Relaxed structures: Ga3B3NAs5

In Ga3B3NAs5, one As atom in 10 (site 1 of 3) was replaced by Se, Sn or Sb. All runs used one cell of 24 atoms, in which the atoms and the lattice relaxed.

Ga3B3NAs5 (P2), relaxed in r2SCAN (our DFT code):
{"group": "P2", "cell": {"a": 5.012, "b": 5.202, "c": 7.76, "beta": 108.12}, "sites": [["As", "1d", 0.5, 0.7057, 0.5], ["As", "2e", 0.1635, 0.71, 0.8147], ["As", "2e", 0.3233, 0.284, 0.1734], ["B", "1c", 0.5, 0.515, 0], ["B", "2e", 0.129, 0.4668, 0.3657], ["Ga", "1a", 0, 0.9761, 0], ["Ga", "2e", 0.2989, 0.0396, 0.6468], ["N", "1b", 0, 0.3023, 0.5]]}

Ga3B3NAs5 (P2), relaxed in PBEsol (our DFT code):
{"group": "P2", "cell": {"a": 4.952, "b": 5.324, "c": 7.523, "beta": 106.91}, "sites": [["As", "1d", 0.5, 0.6917, 0.5], ["As", "2e", 0.1687, 0.707, 0.8106], ["As", "2e", 0.3212, 0.2844, 0.1744], ["B", "1c", 0.5, 0.5118, 0], ["B", "2e", 0.1274, 0.4662, 0.3658], ["Ga", "1a", 0, 0.9776, 0], ["Ga", "2e", 0.2959, 0.0471, 0.6381], ["N", "1b", 0, 0.3097, 0.5]]}

Ga3B3NAs5 (P2), relaxed in r2SCAN+D3(BJ)-ATM (our DFT code):
{"group": "P2", "cell": {"a": 4.997, "b": 5.187, "c": 7.731, "beta": 108.12}, "sites": [["As", "1d", 0.5, 0.7053, 0.5], ["As", "2e", 0.1635, 0.7102, 0.8144], ["As", "2e", 0.3231, 0.2842, 0.1732], ["B", "1c", 0.5, 0.5151, 0], ["B", "2e", 0.1293, 0.4667, 0.3655], ["Ga", "1a", 0, 0.9759, 0], ["Ga", "2e", 0.299, 0.0399, 0.6463], ["N", "1b", 0, 0.3017, 0.5]]}

Ga3B3NAs5 (P2), relaxed in MS-B86bl (VASP):
{"group": "P2", "cell": {"a": 5.039, "b": 5.244, "c": 7.745, "beta": 108.19}, "sites": [["As", "1d", 0.5, 0.6989, 0.5], ["As", "2e", 0.1655, 0.7117, 0.8127], ["As", "2e", 0.3189, 0.2859, 0.1726], ["B", "1c", 0.5, 0.5158, 0], ["B", "2e", 0.127, 0.4665, 0.3658], ["Ga", "1a", 0, 0.9716, 0], ["Ga", "2e", 0.3038, 0.0413, 0.6453], ["N", "1b", 0, 0.3028, 0.5]]}

Ga3B3NAs5 (P2), relaxed in HSE06 (our DFT code):
{"group": "P2", "cell": {"a": 4.997, "b": 5.199, "c": 7.752, "beta": 107.99}, "sites": [["As", "1d", 0.5, 0.704, 0.5], ["As", "2e", 0.1637, 0.7087, 0.814], ["As", "2e", 0.3225, 0.2858, 0.1731], ["B", "1c", 0.5, 0.5153, 0], ["B", "2e", 0.1292, 0.4663, 0.3661], ["Ga", "1a", 0, 0.9752, 0], ["Ga", "2e", 0.2988, 0.0412, 0.6465], ["N", "1b", 0, 0.3014, 0.5]]}

Se substituting for As (site 1 of 3) in Ga3B3NAs5 (P2), 1 in 10, relaxed in r2SCAN (our DFT code):
24
Lattice="-5.0774 5.2091 0.0989 -5.0487 -5.182 0.0379 2.4318 0.0362 7.4559" pbc="T T T"
Ga -4.973 -0.189 0.087
B -2.567 2.636 0.086
Se -3.602 -3.68 1.058
As -1.29 -1.496 1.369
As -3.875 1.465 1.411
As -6.364 -1.524 1.454
Ga -2.443 0.136 2.748
Ga -7.484 0.203 2.733
B -5.387 2.453 2.829
B -5.674 -2.475 3.152
As -3.865 -1.567 3.775
N -6.406 1.59 3.818
As -3.93 3.786 3.821
N -1.435 1.796 3.9
B -2.336 -2.79 4.752
Ga -0.303 0.237 4.792
Ga -5.225 0.214 4.879
B -2.389 2.542 4.88
As -1.283 -1.527 6.081
As -3.854 -3.7 6.209
As -6.358 -1.417 6.232
As -3.704 1.479 6.168
B -4.957 2.667 7.382
Ga -2.641 5.117 7.526

Se substituting for As (site 1 of 3) in Ga3B3NAs5 (P2), 1 in 10, relaxed in PBEsol (our DFT code):
24
Lattice="-5.0594 5.1881 0.0929 -5.0397 -5.17 0.0397 2.4277 0.0328 7.4051" pbc="T T T"
Ga -4.958 -0.203 0.09
B -2.558 2.625 0.076
Se -3.611 -3.631 1.057
As -6.354 -1.535 1.447
As -1.295 -1.493 1.371
As -3.881 1.478 1.4
Ga -7.474 0.198 2.714
Ga -2.443 0.158 2.74
B -5.383 2.429 2.815
B -5.653 -2.483 3.129
As -3.85 -1.587 3.745
N -6.387 1.588 3.784
As -3.918 3.745 3.792
N -1.429 1.761 3.868
B -2.314 -2.794 4.707
Ga -5.213 0.202 4.831
Ga -0.288 0.246 4.771
B -2.381 2.515 4.837
As -1.272 -1.532 6.03
As -3.687 1.467 6.124
As -3.824 -3.674 6.168
As -6.34 -1.434 6.177
B -4.933 2.653 7.326
Ga -2.619 5.092 7.48

Se substituting for As (site 1 of 3) in Ga3B3NAs5 (P2), 1 in 10, relaxed in r2SCAN+D3(BJ)-ATM (our DFT code):
24
Lattice="-5.0546 5.1943 0.0983 -5.0282 -5.1694 0.0353 2.4234 0.0382 7.4283" pbc="T T T"
Ga -4.949 -0.189 0.085
B -2.556 2.628 0.084
Se -3.597 -3.669 1.06
As -6.337 -1.518 1.442
As -1.287 -1.497 1.363
As -3.853 1.458 1.407
Ga -2.418 0.141 2.745
Ga -7.453 0.2 2.722
B -5.357 2.442 2.814
B -5.643 -2.463 3.133
As -3.844 -1.558 3.758
N -6.375 1.58 3.802
As -3.912 3.774 3.806
N -1.425 1.798 3.883
B -2.33 -2.784 4.737
Ga -0.306 0.237 4.767
Ga -5.202 0.213 4.859
B -2.381 2.539 4.862
As -1.276 -1.524 6.057
As -3.687 1.473 6.145
As -3.84 -3.693 6.18
As -6.332 -1.411 6.207
B -4.936 2.659 7.355
Ga -2.63 5.105 7.501

Se substituting for As (site 1 of 3) in Ga3B3NAs5 (P2), 1 in 10, relaxed in HSE06 (our DFT code):
24
Lattice="-5.0571 5.2021 0.0997 -5.0408 -5.1868 0.0292 2.4308 0.046 7.4477" pbc="T T T"
Ga -4.955 -0.196 0.087
B -2.557 2.635 0.085
Se -3.599 -3.672 1.046
As -6.35 -1.533 1.449
As -1.294 -1.51 1.361
As -3.865 1.47 1.409
Ga -2.426 0.142 2.745
Ga -7.462 0.205 2.722
B -5.37 2.445 2.824
B -5.663 -2.48 3.151
As -3.853 -1.572 3.759
N -6.384 1.585 3.81
As -3.913 3.774 3.815
N -1.423 1.785 3.899
B -2.326 -2.782 4.737
Ga -0.295 0.249 4.796
Ga -5.208 0.218 4.868
B -2.379 2.543 4.867
As -1.274 -1.526 6.067
As -3.836 -3.687 6.199
As -6.342 -1.426 6.21
As -3.686 1.482 6.157
B -4.934 2.663 7.367
Ga -2.619 5.117 7.525

Sn substituting for As (site 1 of 3) in Ga3B3NAs5 (P2), 1 in 10, relaxed in r2SCAN (our DFT code):
24
Lattice="-4.9883 5.3352 -0.0873 -5.0143 -5.3604 -0.11 2.6476 0.0222 7.3958" pbc="T T T"
Ga -5.026 -0.16 -0.063
Sn -3.832 -3.774 1.14
As -3.801 1.478 1.203
As -6.367 -1.582 1.287
As -1.25 -1.572 1.339
Ga -7.311 0.283 2.536
B -5.355 -2.873 2.582
Ga -2.327 0.216 2.552
B -5.187 2.482 2.609
As -3.694 -1.602 3.583
N -6.107 1.649 3.615
As -3.65 3.718 3.618
N -1.24 1.62 3.659
B -2.097 -2.831 4.639
B -2.16 2.454 4.634
Ga -4.993 0.242 4.681
Ga -0.027 0.3 4.673
As -6.091 -1.62 5.811
As -1.036 -1.5 5.921
As -3.558 -3.848 5.971
As -3.533 1.525 6.029
B -4.882 -2.63 7.235
B 0.227 -2.518 7.259
Ga -2.329 5.18 7.255

Sn substituting for As (site 1 of 3) in Ga3B3NAs5 (P2), 1 in 10, relaxed in PBEsol (our DFT code):
24
Lattice="-4.8852 5.4628 -0.1348 -4.9509 -5.5265 -0.1888 2.6997 0.0544 7.2578" pbc="T T T"
Ga -4.93 -0.238 -0.112
B -2.481 2.739 -0.067
Sn -3.837 -3.856 0.994
As -3.746 1.491 1.137
As -6.407 -1.627 1.238
As -1.305 -1.66 1.338
B -5.284 -2.905 2.434
Ga -7.248 0.383 2.531
B -5.094 2.51 2.483
Ga -2.241 0.271 2.556
As -3.598 -1.743 3.407
As -3.522 3.662 3.446
N -5.965 1.73 3.481
N -1.132 1.724 3.566
Ga 0.184 0.398 4.404
B -1.991 -2.871 4.524
Ga -4.829 0.281 4.457
B -2.025 2.52 4.509
As -5.866 -1.693 5.549
As -0.827 -1.507 5.68
As -3.379 -3.924 5.814
As -3.344 1.554 5.852
B -4.56 2.874 6.914
Ga -2.177 5.272 7.103

Sn substituting for As (site 1 of 3) in Ga3B3NAs5 (P2), 1 in 10, relaxed in r2SCAN+D3(BJ)-ATM (our DFT code):
24
Lattice="-4.9702 5.3202 -0.0867 -4.9943 -5.3436 -0.1095 2.6373 0.0218 7.3686" pbc="T T T"
Ga -5.005 -0.157 -0.063
Sn -3.816 -3.762 1.133
As -3.786 1.475 1.202
As -6.34 -1.573 1.283
As -1.246 -1.568 1.335
Ga -2.316 0.215 2.545
Ga -7.283 0.284 2.529
B -5.33 -2.859 2.574
B -5.166 2.475 2.598
As -3.682 -1.598 3.571
N -6.086 1.641 3.603
N -1.235 1.614 3.645
As -3.636 3.706 3.605
B -2.094 -2.822 4.624
B -2.153 2.446 4.618
Ga -4.977 0.242 4.664
Ga -0.027 0.299 4.651
As -6.068 -1.614 5.79
As -1.033 -1.494 5.897
As -3.545 -3.837 5.951
As -3.52 1.521 6.006
B -4.863 -2.62 7.21
B 0.227 -2.508 7.23
Ga -2.322 5.164 7.228

Sn substituting for As (site 1 of 3) in Ga3B3NAs5 (P2), 1 in 10, relaxed in HSE06 (our DFT code):
24
Lattice="-4.9893 5.3099 -0.0718 -4.991 -5.3122 -0.0809 2.6083 0.0067 7.4192" pbc="T T T"
B -7.51 -2.611 -0.112
Ga -5.012 -0.15 -0.05
Sn -3.821 -3.711 1.153
As -3.803 1.482 1.23
As -6.332 -1.565 1.322
As -1.239 -1.564 1.364
B -5.326 -2.828 2.648
Ga -2.336 0.208 2.569
Ga -7.314 0.29 2.556
B -5.196 2.461 2.649
As -3.704 -1.582 3.644
As -3.671 3.685 3.649
N -6.133 1.621 3.658
N -1.252 1.599 3.676
B -2.115 -2.818 4.665
Ga -5.018 0.235 4.744
Ga -0.048 0.298 4.691
B -2.175 2.429 4.652
As -6.115 -1.608 5.881
As -1.057 -1.491 5.948
As -3.572 -3.804 6.029
As -3.552 1.524 6.065
B 0.217 -2.492 7.275
Ga -2.381 5.134 7.285
